Computed properties of YCoMn (Pmma)

YCoMn was modelled from YNiCu (P2/m) by replacing Cu by Mn, then replacing Ni by Co.

How was it computed?
Our DFT code relaxed the cell in PBEsol, with our DFT code's soft PAW datasets, plane waves to 420 eV, Gaussian smearing of 0.1 eV. A copy was also relaxed with the hybrid HSE06 (our DFT code) and the machine-learned potential PET-OMat-S.

Computing times, on virtual CPUs of a shared AMD EPYC server
Method | k-points | One run
PBEsol (our DFT code) | 9×9×5 | 33 s on 1 CPU
r2SCAN (our DFT code) | 9×9×5 | 26 s on 1 CPU
OFR2 (VASP) | 9×9×5 | not given
HSE06 (our DFT code) | 7×7×4 | 60 s on 2 CPUs
RPA@r2SCAN (VASP) | n/a | not given
PET-OMat-S | n/a | under 1 s on 1 CPU
PBEsol+DMFT (w2dynamics) | 10×8×6 | not given
One run is the wall time to compute the 6-atom cell from scratch, at fixed geometry with those k-points, plus any analysis of its bands, orbitals and charges, which differs between methods. The RPA's time for a cell covers about twenty starts of its program, on the primitive cell and several k-meshes, which count as one run. DMFT's k-points and times are for primitive cells, which can have fewer atoms, and one run covers its bands and all the iterations of its loop.

The properties listed below are for a state with no moment on Co or Mn. The formation energy's elemental references include antiferromagnetic fcc Mn. HSE06 tends to make a metal's bands too wide and its moments too large, so a GGA is often nearer to measurement. The density of states is a broadened average over interpolated bands, and can be 20% or more from the value at the Fermi level itself. A review of the runs doubts the formation energy from r2SCAN (our DFT code) and HSE06 (our DFT code), as a missing or small moment may come from starting with too little spin, or none.

Where are the atoms?
data_YCoMn
_symmetry_space_group_name_H-M 'Pmma'
_symmetry_Int_Tables_number 51
_cell_length_a 3.658
_cell_length_b 4.21
_cell_length_c 6.555
_cell_angle_alpha 90
_cell_angle_beta 90
_cell_angle_gamma 90
loop_
_atom_site_label
_atom_site_fract_x
_atom_site_fract_y
_atom_site_fract_z
Co1 0.75 0.5 0.0917
Mn1 0.25 0.5 0.583
Y1 0.25 0 0.2474

What is known of its stability?
At 0 K, PBEsol finds no imaginary vibration at the zone centre. The RPA's numerical error is about 5 meV per atom in a crystal with a clear gap and 15 in one without, or at times three times that, so it doesn't resolve smaller differences. Its formation energies count from magnetic elements whose own energies can be 0.1 to 0.2 eV per atom off. In RPA@r2SCAN (VASP), at the PBEsol geometry and so with some strain energy, this crystal's formation energy from the elements is 0.070 eV/atom.

What does the calculation predict?
Property | Method and value
Formation energy (eV/atom) | PBEsol gives 0.012, HSE06 gives 0.905, PET-OMat-S gives −0.034
Volume per atom (Å³) | PBEsol gives 16.83, HSE06 gives 17.15, PET-OMat-S gives 17.50
Bulk modulus (GPa) | PBEsol gives 129, HSE06 gives 127, PET-OMat-S gives 112
Density of states at E_F (states/eV per atom) | PBEsol gives 1.15, HSE06 gives 0.42

It has no band gap in PBEsol, and the states at the Fermi level are mainly Co d and Mn d. It has none in HSE06 either. Dynamical mean-field theory (PBEsol+DMFT in w2dynamics; U = 7.3 eV and J = 0.88 eV on Co d; U = 6 eV and J = 0.76 eV on Mn d) describes the paramagnet at 600 K. Such results depend on U and J. The paramagnet is a Fermi liquid. It has a mass enhancement of 1.6 and no large unscreened d moment.